Relaxed structures: Y2Cu4SnGe3

In Y2Cu4SnGe3, one Cu atom in 12 (site 3 of 3) was replaced by Li, Zn or Pt. All runs used one cell of 30 atoms, in which the atoms and the lattice relaxed.

Y2Cu4SnGe3 (C222), relaxed in PBEsol:
{"group": "C222", "cell": {"a": 5.774, "b": 5.786, "c": 10.325}, "sites": [["Cu", "2a", 0, 0, 0], ["Cu", "2b", 0, 0.5, 0], ["Cu", "4k", 0.25, 0.25, 0.3516], ["Ge", "2d", 0, 0, 0.5], ["Ge", "4k", 0.25, 0.25, 0.1271], ["Sn", "2c", 0, 0.5, 0.5], ["Y", "4k", 0.25, 0.25, 0.7711]]}

Li substituting for Cu (site 3 of 3) in Y2Cu4SnGe3 (C222), 1 in 12, relaxed in PBEsol:
30
Lattice="4.0985 4.0852 0 -8.1856 4.0739 0 0 0 10.349" pbc="T T T"
Cu -2.053 2.051 0.005
Cu -8.172 4.07 0.013
Cu -4.091 4.078 0.007
Cu -0.01 4.086 0.013
Cu -6.129 6.105 0.005
Cu -2.042 6.12 0.004
Ge -6.128 4.069 1.322
Ge -2.054 4.086 1.322
Ge 2.051 4.083 1.298
Y 0.002 2.041 2.346
Y -4.096 6.133 2.392
Y 0.012 6.108 2.392
Cu -6.109 4.071 3.637
Cu -2.073 4.084 3.637
Cu 2.051 4.083 3.61
Ge 0.005 4.101 5.114
Ge -4.088 8.14 5.114
Sn -2.035 2.038 5.174
Sn 2.038 2.044 5.174
Ge -4.091 4.078 5.174
Sn -2.042 6.12 5.183
Li 0.002 2.041 6.695
Cu -4.098 6.145 6.714
Cu 0.015 6.096 6.714
Y -6.117 4.063 7.996
Y -2.065 4.093 7.996
Y 2.051 4.083 8.022
Ge 0.002 2.041 9.039
Ge -4.085 6.118 9.038
Ge 0.002 6.123 9.038

Li substituting for Cu (site 3 of 3) in Y2Cu4SnGe3 (C222), 1 in 12, relaxed in r2SCAN:
30
Lattice="4.1259 4.117 0 -8.2366 4.1017 0 0 0 10.4363" pbc="T T T"
Cu -2.07 2.065 0.008
Cu -4.116 4.107 0.007
Cu -0.009 4.121 0.014
Cu -6.162 6.148 0.008
Cu -2.053 6.165 0.005
Cu -4.096 8.209 0.014
Ge -6.165 4.097 1.339
Ge -2.066 4.117 1.339
Ge 2.066 4.114 1.316
Y 0.003 2.056 2.345
Y -4.12 6.177 2.398
Y 0.015 6.154 2.398
Cu 2.066 4.114 3.645
Cu -6.152 4.099 3.671
Cu -2.08 4.115 3.671
Sn -2.053 2.052 5.211
Sn 2.058 2.06 5.211
Ge -4.116 4.107 5.21
Ge 0.006 4.133 5.16
Sn -2.053 6.165 5.223
Ge -4.112 8.198 5.16
Li 0.003 2.056 6.748
Cu 0.016 6.144 6.766
Cu -4.122 6.187 6.766
Y -6.155 4.092 8.08
Y -2.076 4.122 8.08
Y 2.066 4.114 8.108
Ge -4.124 2.053 9.106
Ge 0.003 2.056 9.12
Ge -4.108 6.161 9.106

Li substituting for Cu (site 3 of 3) in Y2Cu4SnGe3 (C222), 1 in 12, relaxed in HSE06:
30
Lattice="4.125 4.1185 0 -8.2258 4.0943 0 0 0 10.5795" pbc="T T T"
Cu -2.058 2.06 0.007
Cu -8.215 4.092 0.012
Cu -4.109 4.102 0.008
Cu -0.003 4.113 0.012
Cu -6.16 6.144 0.007
Cu -2.046 6.162 0.006
Ge 2.067 4.114 1.344
Ge -6.159 4.093 1.362
Ge -2.058 4.112 1.362
Y 0.004 2.055 2.365
Y -4.111 6.17 2.411
Y 0.018 6.154 2.411
Cu -6.148 4.094 3.705
Cu -2.07 4.111 3.705
Cu 2.067 4.114 3.686
Ge 0.009 4.125 5.242
Ge -4.102 8.198 5.242
Sn -2.05 2.051 5.285
Sn 2.058 2.059 5.285
Ge -4.109 4.102 5.279
Sn -2.046 6.162 5.293
Li 0.004 2.055 6.848
Cu 0.021 6.142 6.876
Cu -4.114 6.181 6.876
Y -6.149 4.087 8.209
Y -2.069 4.118 8.209
Y 2.067 4.114 8.233
Ge 0.004 2.055 9.219
Ge -4.101 6.157 9.228
Ge 0.008 6.167 9.228

Zn substituting for Cu (site 3 of 3) in Y2Cu4SnGe3 (C222), 1 in 12, relaxed in PBEsol:
30
Lattice="4.0965 4.1079 0 -8.1939 4.1088 0 0 0 10.3451" pbc="T T T"
Cu -2.086 2.056 0.011
Cu -0.002 4.145 0.009
Cu -6.108 6.161 0.011
Cu -2.049 6.162 0
Cu -4.095 8.18 0.009
Ge -6.143 4.108 1.316
Ge -2.051 4.109 1.316
Ge 2.048 4.108 1.316
Y -4.104 2.059 2.359
Y 0 2.054 2.363
Y -4.09 6.158 2.359
Cu -6.126 4.094 3.633
Cu -2.068 4.123 3.633
Cu 2.048 4.108 3.628
Sn -2.066 2.061 5.134
Ge -0.005 4.137 5.126
Sn -6.129 6.156 5.134
Ge -4.092 8.188 5.126
Ge -4.097 4.108 5.187
Sn -2.049 6.162 5.176
Cu -4.105 6.174 6.703
Cu 0.007 6.151 6.703
Zn 0 2.054 6.766
Y -6.127 4.094 7.984
Y -2.067 4.123 7.984
Y 2.048 4.108 8.006
Ge -4.107 2.062 9.017
Ge -4.087 6.155 9.017
Ge 0 2.054 9.125
Cu -4.097 4.108 10.341

Zn substituting for Cu (site 3 of 3) in Y2Cu4SnGe3 (C222), 1 in 12, relaxed in r2SCAN:
30
Lattice="4.114 4.1118 0 -8.2197 4.1034 0 0 0 10.5303" pbc="T T T"
Cu -2.086 2.056 0.008
Cu -0.001 4.14 0.012
Cu -6.131 6.157 0.008
Cu -4.102 8.185 0.012
Ge -6.162 4.104 1.355
Ge -2.055 4.108 1.355
Ge 2.058 4.11 1.352
Y -4.117 2.056 2.381
Y 0.001 2.055 2.393
Y -4.1 6.157 2.381
Cu -6.146 4.092 3.694
Cu -2.071 4.121 3.694
Cu 2.058 4.11 3.685
Sn -2.08 2.057 5.232
Ge -0.003 4.134 5.208
Sn -6.137 6.156 5.232
Ge -4.1 8.19 5.208
Ge -4.108 4.106 5.269
Sn -2.051 6.162 5.272
Cu 0.007 6.147 6.83
Cu -4.11 6.177 6.83
Zn 0.001 2.055 6.878
Y -6.142 4.087 8.153
Y -2.075 4.125 8.153
Y 2.058 4.11 8.18
Ge -4.117 2.056 9.167
Ge -4.1 6.156 9.167
Ge 0.001 2.055 9.257
Cu -4.108 4.106 10.529
Cu -2.051 6.162 10.529

Zn substituting for Cu (site 3 of 3) in Y2Cu4SnGe3 (C222), 1 in 12, relaxed in HSE06:
30
Lattice="4.1044 4.101 0 -8.1891 4.0812 0 0 0 10.7461" pbc="T T T"
Cu -2.07 2.047 0.008
Cu -4.091 4.088 0
Cu 0.002 4.117 0.012
Cu -6.113 6.128 0.008
Cu -2.039 6.138 0.001
Cu -4.08 8.159 0.012
Ge -6.139 4.086 1.396
Ge -2.043 4.09 1.396
Ge 2.056 4.098 1.392
Y -4.102 2.045 2.404
Y 0.003 2.047 2.424
Y -4.08 6.131 2.404
Cu -6.121 4.069 3.749
Cu -2.061 4.106 3.749
Cu 2.056 4.098 3.738
Sn -2.075 2.045 5.335
Ge 0.002 4.114 5.315
Sn -6.107 6.131 5.335
Ge -4.08 8.163 5.315
Ge -4.091 4.088 5.38
Sn -2.039 6.138 5.383
Zn 0.003 2.047 7.024
Cu 0.016 6.119 6.991
Cu -4.094 6.158 6.991
Y -6.115 4.064 8.351
Y -2.068 4.112 8.351
Y 2.056 4.098 8.381
Ge -4.083 6.133 9.345
Ge 0.005 6.143 9.345
Ge 0.003 2.047 9.417

Pt substituting for Cu (site 3 of 3) in Y2Cu4SnGe3 (C222), 1 in 12, relaxed in PBEsol:
30
Lattice="4.0723 4.0732 0 -8.156 4.0846 0 0 0 10.4741" pbc="T T T"
Cu -2.067 2.062 0.022
Cu -0.026 4.104 0.022
Cu -6.092 6.099 0.022
Cu -4.062 8.13 0.022
Ge 2.034 4.075 1.318
Ge -6.104 4.07 1.351
Ge -2.056 4.091 1.351
Y -0.002 2.038 2.387
Y -4.077 6.119 2.397
Y -0.011 6.116 2.397
Cu 2.034 4.075 3.639
Cu -6.099 4.062 3.673
Cu -2.061 4.1 3.673
Sn -2.092 2.031 5.182
Ge -0.012 4.085 5.194
Sn -6.068 6.13 5.182
Ge -4.076 8.15 5.194
Ge -4.08 4.081 5.268
Sn -2.044 6.117 5.253
Pt -0.002 2.038 6.804
Cu -4.077 6.118 6.8
Cu -0.01 6.117 6.8
Y -6.131 4.097 8.082
Y -2.029 4.065 8.082
Y 2.034 4.075 8.107
Ge -4.079 6.119 9.126
Ge -0.008 6.116 9.126
Ge -0.002 2.038 9.228
Cu -4.08 4.081 10.467
Cu -2.044 6.117 10.469

Pt substituting for Cu (site 3 of 3) in Y2Cu4SnGe3 (C222), 1 in 12, relaxed in r2SCAN:
30
Lattice="4.1043 4.1036 0 -8.2184 4.1135 0 0 0 10.5366" pbc="T T T"
Cu -2.08 2.076 0.02
Cu -0.024 4.132 0.021
Cu -6.142 6.144 0.02
Cu -4.093 8.192 0.021
Ge 2.05 4.105 1.332
Ge -6.153 4.101 1.362
Ge -2.069 4.12 1.362
Y -0.002 2.053 2.399
Y -4.108 6.162 2.405
Y -0.01 6.162 2.405
Cu -6.151 4.092 3.7
Cu -2.07 4.128 3.7
Cu 2.05 4.105 3.67
Sn -2.105 2.047 5.217
Ge -0.01 4.117 5.229
Sn -6.116 6.173 5.217
Ge -4.108 8.207 5.229
Ge -4.111 4.11 5.293
Sn -2.059 6.162 5.284
Cu -4.116 2.066 6.831
Pt -0.002 2.053 6.837
Cu -4.106 6.154 6.831
Y -6.182 4.128 8.14
Y -2.04 4.092 8.14
Y 2.05 4.105 8.161
Ge -4.11 2.057 9.175
Ge -4.111 6.164 9.175
Ge -0.002 2.053 9.273
Cu -4.111 4.11 10.529
Cu -2.059 6.162 10.531

Pt substituting for Cu (site 3 of 3) in Y2Cu4SnGe3 (C222), 1 in 12, relaxed in HSE06:
30
Lattice="4.0968 4.0991 0 -8.2013 4.1069 0 0 0 10.6909" pbc="T T T"
Cu -2.067 2.074 0.017
Cu -0.024 4.119 0.015
Cu -6.137 6.134 0.017
Cu -4.083 8.189 0.015
Ge -6.141 4.095 1.391
Ge -2.063 4.113 1.391
Ge 2.047 4.1 1.359
Y -4.105 2.056 2.434
Y -0.001 2.051 2.417
Y -4.099 6.153 2.434
Cu -6.145 4.092 3.739
Cu -2.059 4.117 3.739
Cu 2.047 4.1 3.71
Sn -2.101 2.04 5.304
Ge -0.008 4.107 5.33
Sn -6.103 6.168 5.304
Ge -4.099 8.201 5.33
Ge -4.102 4.104 5.367
Sn -2.054 6.154 5.353
Cu -4.117 2.073 6.95
Pt -0.001 2.051 6.942
Cu -4.087 6.136 6.95
Y -6.171 4.124 8.267
Y -2.032 4.085 8.267
Y 2.047 4.1 8.272
Ge -4.105 6.157 9.304
Ge -0.002 6.151 9.304
Ge -0.001 2.051 9.379
Cu -4.102 4.104 10.685
Cu -2.054 6.154 10.687
